Relaxed structures: Ti2Sn

In Ti2Sn, one Sn atom in 12 was replaced by Li, Pd or Au. All runs used one cell of 36 atoms, in which the atoms and the lattice relaxed.

Li substituting for Sn in Ti2Sn (P63/mmc), 1 in 12, relaxed in r2SCAN:
{"group": "P-62m", "cell": {"a": 8.158, "c": 11.263}, "sites": [["Li", "1a", 0, 0, 0], ["Sn", "1b", 0, 0, 0.5], ["Sn", "2c", "1/3", "2/3", 0], ["Sn", "2d", "1/3", "2/3", 0.5], ["Sn", "6i", 0, 0.3311, 0.2488], ["Ti", "2e", 0, 0, 0.2427], ["Ti", "3f", 0, 0.3161, 0], ["Ti", "3g", 0, 0.3333, 0.5], ["Ti", "4h", "1/3", "2/3", 0.2519], ["Ti", "6i", 0, 0.6631, 0.1274], ["Ti", "6i", 0, 0.6678, 0.3761]]}

Li substituting for Sn in Ti2Sn (P63/mmc), 1 in 12, relaxed in PBEsol:
{"group": "P-62m", "cell": {"a": 8.099, "c": 11.132}, "sites": [["Li", "1b", 0, 0, 0.5], ["Sn", "1a", 0, 0, 0], ["Sn", "2c", "1/3", "2/3", 0], ["Sn", "2d", "1/3", "2/3", 0.5], ["Sn", "6i", 0, 0.6687, 0.2509], ["Ti", "2e", 0, 0, 0.2584], ["Ti", "3f", 0, 0.6668, 0], ["Ti", "3g", 0, 0.6849, 0.5], ["Ti", "4h", "1/3", "2/3", 0.2484], ["Ti", "6i", 0, 0.3325, 0.124], ["Ti", "6i", 0, 0.3363, 0.3725]]}

Li substituting for Sn in Ti2Sn (P63/mmc), 1 in 12, relaxed in HSE06:
{"group": "P-62m", "cell": {"a": 8.113, "c": 11.266}, "sites": [["Li", "1b", 0, 0, 0.5], ["Sn", "1a", 0, 0, 0], ["Sn", "2c", "1/3", "2/3", 0], ["Sn", "2d", "1/3", "2/3", 0.5], ["Sn", "6i", 0, 0.6684, 0.2517], ["Ti", "2e", 0, 0, 0.2544], ["Ti", "3f", 0, 0.6668, 0], ["Ti", "3g", 0, 0.6816, 0.5], ["Ti", "4h", "1/3", "2/3", 0.2485], ["Ti", "6i", 0, 0.3311, 0.1238], ["Ti", "6i", 0, 0.336, 0.3734]]}

Li substituting for Sn in Ti2Sn (P63/mmc), 1 in 12, relaxed in HISS:
{"group": "P-62m", "cell": {"a": 8.078, "c": 11.242}, "sites": [["Li", "1b", 0, 0, 0.5], ["Sn", "1a", 0, 0, 0], ["Sn", "2c", "1/3", "2/3", 0], ["Sn", "2d", "1/3", "2/3", 0.5], ["Sn", "6i", 0, 0.6686, 0.252], ["Ti", "2e", 0, 0, 0.2524], ["Ti", "3f", 0, 0.6666, 0], ["Ti", "3g", 0, 0.6801, 0.5], ["Ti", "4h", "1/3", "2/3", 0.2486], ["Ti", "6i", 0, 0.3315, 0.1245], ["Ti", "6i", 0, 0.3362, 0.3741]]}

Pd substituting for Sn in Ti2Sn (P63/mmc), 1 in 12, relaxed in r2SCAN:
{"group": "P-62m", "cell": {"a": 8.167, "c": 11.245}, "sites": [["Pd", "1b", 0, 0, 0.5], ["Sn", "1a", 0, 0, 0], ["Sn", "2c", "1/3", "2/3", 0], ["Sn", "2d", "1/3", "2/3", 0.5], ["Sn", "6i", 0, 0.6674, 0.2503], ["Ti", "2e", 0, 0, 0.2601], ["Ti", "3f", 0, 0.6664, 0], ["Ti", "3g", 0, 0.688, 0.5], ["Ti", "4h", "1/3", "2/3", 0.2489], ["Ti", "6i", 0, 0.3311, 0.1244], ["Ti", "6i", 0, 0.3331, 0.372]]}

Pd substituting for Sn in Ti2Sn (P63/mmc), 1 in 12, relaxed in PBEsol:
{"group": "P-62m", "cell": {"a": 8.107, "c": 11.121}, "sites": [["Pd", "1a", 0, 0, 0], ["Sn", "1b", 0, 0, 0.5], ["Sn", "2c", "1/3", "2/3", 0], ["Sn", "2d", "1/3", "2/3", 0.5], ["Sn", "6i", 0, 0.3327, 0.2499], ["Ti", "2e", 0, 0, 0.2389], ["Ti", "3f", 0, 0.3128, 0], ["Ti", "3g", 0, 0.3336, 0.5], ["Ti", "4h", "1/3", "2/3", 0.2509], ["Ti", "6i", 0, 0.6676, 0.1276], ["Ti", "6i", 0, 0.6687, 0.375]]}

Pd substituting for Sn in Ti2Sn (P63/mmc), 1 in 12, relaxed in HSE06:
{"group": "P-62m", "cell": {"a": 8.121, "c": 11.257}, "sites": [["Pd", "1b", 0, 0, 0.5], ["Sn", "1a", 0, 0, 0], ["Sn", "2c", "1/3", "2/3", 0], ["Sn", "2d", "1/3", "2/3", 0.5], ["Sn", "6i", 0, 0.667, 0.2507], ["Ti", "2e", 0, 0, 0.2559], ["Ti", "3f", 0, 0.6668, 0], ["Ti", "3g", 0, 0.6892, 0.5], ["Ti", "4h", "1/3", "2/3", 0.2491], ["Ti", "6i", 0, 0.33, 0.1233], ["Ti", "6i", 0, 0.3324, 0.3706]]}

Pd substituting for Sn in Ti2Sn (P63/mmc), 1 in 12, relaxed in HISS:
{"group": "P-62m", "cell": {"a": 8.084, "c": 11.252}, "sites": [["Pd", "1b", 0, 0, 0.5], ["Sn", "1a", 0, 0, 0], ["Sn", "2c", "1/3", "2/3", 0], ["Sn", "2d", "1/3", "2/3", 0.5], ["Sn", "6i", 0, 0.6675, 0.2509], ["Ti", "2e", 0, 0, 0.2547], ["Ti", "3f", 0, 0.6667, 0], ["Ti", "3g", 0, 0.6879, 0.5], ["Ti", "4h", "1/3", "2/3", 0.2496], ["Ti", "6i", 0, 0.3301, 0.1231], ["Ti", "6i", 0, 0.3335, 0.371]]}

Au substituting for Sn in Ti2Sn (P63/mmc), 1 in 12, relaxed in r2SCAN:
{"group": "P-62m", "cell": {"a": 8.173, "c": 11.254}, "sites": [["Au", "1b", 0, 0, 0.5], ["Sn", "1a", 0, 0, 0], ["Sn", "2c", "1/3", "2/3", 0], ["Sn", "2d", "1/3", "2/3", 0.5], ["Sn", "6i", 0, 0.6674, 0.2504], ["Ti", "2e", 0, 0, 0.2543], ["Ti", "3f", 0, 0.6667, 0], ["Ti", "3g", 0, 0.68, 0.5], ["Ti", "4h", "1/3", "2/3", 0.2494], ["Ti", "6i", 0, 0.3318, 0.1243], ["Ti", "6i", 0, 0.3329, 0.3725]]}

Au substituting for Sn in Ti2Sn (P63/mmc), 1 in 12, relaxed in PBEsol:
{"group": "P-62m", "cell": {"a": 8.113, "c": 11.131}, "sites": [["Au", "1b", 0, 0, 0.5], ["Sn", "1a", 0, 0, 0], ["Sn", "2c", "1/3", "2/3", 0], ["Sn", "2d", "1/3", "2/3", 0.5], ["Sn", "6i", 0, 0.6672, 0.2503], ["Ti", "2e", 0, 0, 0.2547], ["Ti", "3f", 0, 0.6668, 0], ["Ti", "3g", 0, 0.6795, 0.5], ["Ti", "4h", "1/3", "2/3", 0.2496], ["Ti", "6i", 0, 0.332, 0.1248], ["Ti", "6i", 0, 0.3323, 0.3729]]}

Au substituting for Sn in Ti2Sn (P63/mmc), 1 in 12, relaxed in r2SCAN+SOC:
{"group": "P-62m", "cell": {"a": 8.17, "c": 11.251}, "sites": [["Au", "1b", 0, 0, 0.5], ["Sn", "1a", 0, 0, 0], ["Sn", "2c", "1/3", "2/3", 0], ["Sn", "2d", "1/3", "2/3", 0.5], ["Sn", "6i", 0, 0.6672, 0.2504], ["Ti", "2e", 0, 0, 0.2547], ["Ti", "3f", 0, 0.6667, 0], ["Ti", "3g", 0, 0.6805, 0.5], ["Ti", "4h", "1/3", "2/3", 0.2494], ["Ti", "6i", 0, 0.3317, 0.1243], ["Ti", "6i", 0, 0.3327, 0.3727]]}

Au substituting for Sn in Ti2Sn (P63/mmc), 1 in 12, relaxed in HSE06:
{"group": "P-62m", "cell": {"a": 8.127, "c": 11.261}, "sites": [["Au", "1b", 0, 0, 0.5], ["Sn", "1a", 0, 0, 0], ["Sn", "2c", "1/3", "2/3", 0], ["Sn", "2d", "1/3", "2/3", 0.5], ["Sn", "6i", 0, 0.6673, 0.2507], ["Ti", "2e", 0, 0, 0.2524], ["Ti", "3f", 0, 0.6668, 0], ["Ti", "3g", 0, 0.6794, 0.5], ["Ti", "4h", "1/3", "2/3", 0.2496], ["Ti", "6i", 0, 0.3311, 0.1235], ["Ti", "6i", 0, 0.333, 0.3718]]}
